Relaxed structures: Cu2ZnSiS3Se

In Cu2ZnSiS3Se, one Cu atom in 8 was replaced by Co, Ag or Cd. All runs used one cell of 32 atoms, in which the atoms and the lattice relaxed.

Cu2ZnSiS3Se (Cm), relaxed in r2SCAN+rVV10:
{"group": "Cm", "cell": {"a": 7.494, "b": 7.428, "c": 6.468, "beta": 125.03}, "sites": [["Cu", "4b", 0.0005, 0.2339, 0.9996], ["S", "2a", 0.3759, 0.5, 0.7254], ["S", "4b", 0.3678, 0.2668, 0.2382], ["Se", "2a", 0.3555, 0, 0.7409], ["Si", "2a", 0.4839, 0.5, 0.481], ["Zn", "2a", 0.4943, 0, 0.4794]]}

Co substituting for Cu in Cu2ZnSiS3Se (Cm), 1 in 8, spin-polarized, relaxed in r2SCAN:
32
Lattice="-7.5164 0.0208 0.0263 3.7185 7.4255 -5.3308 3.7598 -7.4613 -5.3522" pbc="T T T"
S 5.599 1.703 -9.411
Zn 1.877 0.026 -8.074
Si 5.547 -0.036 -8.128
S 0.08 -3.734 -6.795
S 3.843 -0.014 -6.805
S 0.119 3.71 -6.817
Se 3.638 -3.737 -6.727
Se -0.154 0.007 -6.706
Se 3.639 3.707 -6.727
Cu 0.01 -5.496 -5.362
Cu -3.752 -5.706 -5.331
Cu -0.003 -1.982 -5.343
Cu -3.768 -1.737 -5.317
Cu -3.773 1.75 -5.312
Cu -0.027 2.002 -5.321
Co -0.146 5.367 -5.316
Cu 3.708 5.685 -5.325
S -1.866 -5.459 -4.077
S -1.883 -1.98 -4.061
S 1.867 -1.742 -4.066
S 1.863 1.72 -4.054
S 1.786 5.698 -4.101
S -1.905 2.003 -4.03
S -1.957 5.498 -3.991
Si -1.888 -3.723 -2.793
Zn 1.937 -3.738 -2.796
Zn -1.86 -0.002 -2.754
Si 1.831 -0.015 -2.764
Zn 1.889 3.728 -2.789
Si -1.957 3.733 -2.732
S 0.108 -0.004 -1.47
Se -3.865 -0.042 -1.338

Co substituting for Cu in Cu2ZnSiS3Se (Cm), 1 in 8, spin-polarized, relaxed in PBEsol:
32
Lattice="-7.4665 0.0224 0.0285 3.6937 7.3741 -5.2814 3.7383 -7.4098 -5.3003" pbc="T T T"
Si 5.505 -0.042 -8.057
Zn 1.865 0.028 -8.002
S 0.066 -3.706 -6.721
S 3.804 -0.017 -6.724
S 0.114 3.716 -6.714
Se 3.628 -3.712 -6.646
Se -0.143 0.018 -6.625
Se 3.63 3.683 -6.64
Cu -3.728 -5.666 -5.274
Cu 0.012 -5.46 -5.317
Cu -0.001 -1.965 -5.297
Cu -3.741 -1.724 -5.261
Cu -3.747 1.737 -5.259
Cu -0.028 2.009 -5.27
Co -0.138 5.329 -5.26
Cu -3.778 5.668 -5.229
S 1.867 -5.667 -4.055
S -1.852 -5.43 -4.055
S 1.75 5.64 -4.107
S -1.866 -1.95 -4.039
S 1.855 -1.749 -4.045
S 1.852 1.712 -4.033
S -1.893 1.972 -4.006
S -1.913 5.48 -3.986
Si -1.872 -3.693 -2.763
Zn 1.935 -3.711 -2.758
Zn 1.869 3.703 -2.777
Zn -1.85 -0.004 -2.723
Si 1.822 -0.023 -2.733
Si -1.941 3.713 -2.713
S 0.096 -0.007 -1.435
Se -3.825 -0.07 -1.284

Co substituting for Cu in Cu2ZnSiS3Se (Cm), 1 in 8, spin-polarized, relaxed in r2SCAN+rVV10:
32
Lattice="-7.4894 0.0216 0.0276 3.7051 7.3949 -5.3096 3.7481 -7.4318 -5.3315" pbc="T T T"
S 5.58 1.699 -9.377
Si 5.528 -0.037 -8.096
Zn 1.869 0.028 -8.04
S 0.077 -3.72 -6.766
S 3.827 -0.014 -6.776
S 0.118 3.694 -6.789
Se 3.629 -3.722 -6.696
Se -0.151 0.01 -6.674
Se 3.633 3.692 -6.696
Cu -3.736 -5.684 -5.309
Cu 0.013 -5.475 -5.342
Cu -0.001 -1.974 -5.323
Cu -3.752 -1.729 -5.294
Cu -3.758 1.742 -5.289
Cu -0.027 1.998 -5.297
Co -0.148 5.339 -5.294
Cu 3.696 5.662 -5.302
S -1.857 -5.44 -4.065
S 1.862 -1.739 -4.054
S 1.778 5.671 -4.089
S -1.873 -1.967 -4.048
S 1.857 1.716 -4.041
S -1.898 1.992 -4.015
S -1.95 5.482 -3.974
Si -1.877 -3.708 -2.783
Zn 1.932 -3.723 -2.787
Si 1.825 -0.015 -2.753
Zn 1.88 3.713 -2.78
Zn -1.856 -0.002 -2.742
Si -1.95 3.719 -2.719
S 0.104 -0.005 -1.463
Se -3.849 -0.046 -1.327

Ag substituting for Cu in Cu2ZnSiS3Se (Cm), 1 in 8, relaxed in r2SCAN:
32
Lattice="-7.5485 -0.0042 0.0037 3.7433 7.4625 -5.3782 3.735 -7.4744 -5.4008" pbc="T T T"
S 5.599 1.689 -9.499
S 5.718 -1.745 -9.361
Zn 1.858 0.018 -8.121
Si 5.586 0.007 -8.134
S 0.044 3.589 -7.031
S 3.846 0.012 -6.85
S 0.06 -3.773 -6.809
Se 3.6 -3.746 -6.778
Se 3.604 3.736 -6.824
Se -0.161 0.025 -6.721
Cu -3.798 -5.754 -5.4
Cu -0.017 -5.543 -5.385
Cu -0.031 -1.989 -5.401
Cu 3.743 -1.751 -5.402
Cu 3.74 1.776 -5.389
Cu -0.037 2.026 -5.354
Ag -0.024 5.394 -5.358
Cu 3.739 5.728 -5.435
S -1.904 -5.521 -4.134
S -1.923 -2.014 -4.129
S 1.848 -1.718 -4.128
S 1.845 1.78 -4.105
S -1.933 2.036 -4.094
S -2.057 5.491 -3.961
Si -1.949 -3.769 -2.865
Zn 1.857 -3.743 -2.888
Zn -1.85 0.001 -2.859
Si 1.817 0.022 -2.838
Zn -5.628 3.712 -2.723
Si -1.983 3.731 -2.74
S 0.1 0.006 -1.522
Se -3.889 0.056 -1.507

Ag substituting for Cu in Cu2ZnSiS3Se (Cm), 1 in 8, relaxed in PBEsol:
32
Lattice="-7.5115 -0.0035 0.0031 3.7238 7.4255 -5.3214 3.7169 -7.4348 -5.3392" pbc="T T T"
S 5.571 1.696 -9.416
S 5.686 -1.747 -9.285
Zn 1.849 0.02 -8.038
Si 5.555 0.008 -8.048
S 0.03 3.573 -6.929
S 3.813 0.012 -6.759
S 0.049 -3.748 -6.719
Se 3.595 -3.723 -6.688
Se 3.597 3.717 -6.729
Se -0.152 0.024 -6.633
Cu 3.72 5.699 -5.379
Cu -3.779 -5.717 -5.339
Cu -0.019 -5.505 -5.322
Cu -0.031 -1.977 -5.337
Cu 3.725 -1.741 -5.34
Cu 3.721 1.764 -5.329
Cu -0.036 2.011 -5.292
Ag -0.028 5.374 -5.299
S -1.899 -5.5 -4.103
S -1.914 -1.988 -4.099
S 1.84 -1.723 -4.099
S 1.838 1.78 -4.078
S -1.924 2.011 -4.071
S -2.047 5.474 -3.945
Zn 1.849 -3.723 -2.855
Si -1.94 -3.747 -2.827
Zn -1.837 0.003 -2.827
Si 1.809 0.021 -2.804
Zn -5.598 3.694 -2.702
Si -1.972 3.711 -2.715
S 0.089 0.009 -1.483
Se -3.858 0.057 -1.468

Ag substituting for Cu in Cu2ZnSiS3Se (Cm), 1 in 8, relaxed in r2SCAN+rVV10:
32
Lattice="-7.5214 -0.0045 0.0045 3.7307 7.4305 -5.3547 3.7218 -7.4431 -5.3787" pbc="T T T"
S 5.581 1.684 -9.463
S 5.701 -1.741 -9.324
Zn 1.851 0.02 -8.085
Si 5.567 0.008 -8.098
S 0.038 3.571 -7.004
S 0.057 -3.76 -6.776
S 3.829 0.013 -6.819
Se 3.594 3.721 -6.79
Se 3.59 -3.729 -6.746
Se -0.158 0.028 -6.685
Cu -3.783 -5.731 -5.377
Cu -0.016 -5.528 -5.365
Cu -0.03 -1.982 -5.38
Cu 3.731 -1.742 -5.379
Cu 3.728 1.768 -5.365
Cu 3.728 5.705 -5.414
Cu -0.035 2.026 -5.327
Ag -0.021 5.355 -5.327
S -1.896 -5.502 -4.121
S -1.915 -2.001 -4.116
S 1.842 -1.713 -4.116
S 1.841 1.777 -4.089
S -1.926 2.025 -4.079
S -2.05 5.473 -3.945
Si -1.942 -3.753 -2.854
Zn 1.844 -3.726 -2.882
Zn -1.843 0.001 -2.849
Si 1.812 0.021 -2.825
Zn -5.608 3.695 -2.709
Si -1.976 3.715 -2.726
Se -3.871 0.046 -1.494
S 0.096 0.008 -1.514

Cd substituting for Cu in Cu2ZnSiS3Se (Cm), 1 in 8, relaxed in r2SCAN:
32
Lattice="-7.6495 -0.0017 -0.0003 3.7881 7.572 -5.3159 3.7846 -7.5839 -5.3349" pbc="T T T"
S 5.677 1.719 -9.386
S 5.793 -1.788 -9.243
Si 5.643 0.031 -8.022
Zn 1.879 0.059 -8.017
S 0.026 3.631 -6.927
S 3.882 0.006 -6.76
S 0.056 -3.815 -6.733
Se 3.653 -3.801 -6.694
Se 3.653 3.782 -6.728
Se -0.164 0.003 -6.649
Cd -0.035 5.58 -5.355
Cu 3.784 5.793 -5.377
Cu -3.85 -5.823 -5.343
Cu -0.013 -5.582 -5.286
Cu -0.032 -2.021 -5.319
Cu 3.79 -1.786 -5.336
Cu 3.785 1.796 -5.324
Cu -0.042 2.004 -5.292
S -1.942 -5.593 -4.087
S -1.956 -2.036 -4.086
S 1.875 -1.765 -4.081
S 1.866 1.788 -4.067
S -1.961 2.054 -4.062
S -2.093 5.577 -3.916
Zn 1.855 -3.804 -2.854
Zn -1.827 -0.003 -2.853
Si -1.956 -3.812 -2.836
Si 1.806 0.002 -2.816
Zn -5.703 3.712 -2.685
Si -2.003 3.75 -2.703
S 0.091 0.002 -1.485
Se -3.917 0.136 -1.523

Cd substituting for Cu in Cu2ZnSiS3Se (Cm), 1 in 8, relaxed in PBEsol:
32
Lattice="-7.6029 -0.001 0.0001 3.7644 7.5311 -5.266 3.7625 -7.5446 -5.2861" pbc="T T T"
S 5.646 1.724 -9.319
S 5.762 -1.792 -9.174
Si 5.606 0.031 -7.949
Zn 1.87 0.054 -7.948
S 0.015 3.6 -6.846
S 0.042 -3.791 -6.652
S 3.843 0.005 -6.677
Se 3.645 -3.779 -6.614
Se -0.152 -0.002 -6.571
Se 3.643 3.759 -6.645
Cu -3.823 -5.786 -5.293
Cu -0.031 -2.011 -5.265
Cu 3.769 -1.777 -5.286
Cu 3.762 1.782 -5.273
Cd -0.04 5.551 -5.309
Cu 3.757 5.762 -5.329
Cu -0.012 -5.544 -5.233
Cu -0.041 1.988 -5.24
S -1.93 -5.576 -4.065
S -1.944 -2.01 -4.065
S 1.866 -1.772 -4.061
S 1.857 1.789 -4.046
S -1.95 2.025 -4.043
S -2.089 5.559 -3.894
Si -1.942 -3.792 -2.809
Zn 1.845 -3.785 -2.83
Zn -1.811 -0.005 -2.829
Si 1.794 0 -2.79
Zn -5.667 3.694 -2.666
Si -1.991 3.726 -2.678
Se -3.883 0.149 -1.496
S 0.078 0.006 -1.448

Cd substituting for Cu in Cu2ZnSiS3Se (Cm), 1 in 8, relaxed in r2SCAN+rVV10:
32
Lattice="-7.6421 -0.0017 0.0007 3.785 7.5244 -5.2903 3.7817 -7.5367 -5.3099" pbc="T T T"
S 5.676 1.71 -9.349
S 5.792 -1.783 -9.204
Si 5.638 0.03 -7.982
Zn 1.875 0.058 -7.971
S 0.02 3.607 -6.9
S 0.053 -3.791 -6.7
Se 3.652 -3.776 -6.663
S 3.875 0.006 -6.73
Se 3.652 3.756 -6.696
Se -0.162 0.003 -6.613
Cu 3.78 5.757 -5.351
Cu -3.842 -5.786 -5.313
Cu -0.009 -5.548 -5.255
Cu -0.028 -2.01 -5.287
Cu -3.852 -1.775 -5.305
Cu -3.858 1.78 -5.291
Cu -0.04 1.999 -5.263
Cd -0.035 5.541 -5.323
S -1.937 -5.562 -4.074
S -1.952 -2.02 -4.073
S 1.876 -1.757 -4.069
S 1.866 1.781 -4.055
S -1.957 2.039 -4.049
S -2.094 5.547 -3.902
Si -1.955 -3.789 -2.82
Zn 1.848 -3.78 -2.841
Zn -1.827 -0.004 -2.835
Si 1.804 0.002 -2.801
Zn -5.698 3.687 -2.666
Si -2.003 3.727 -2.686
S 0.086 0.004 -1.479
Se -3.91 0.136 -1.516
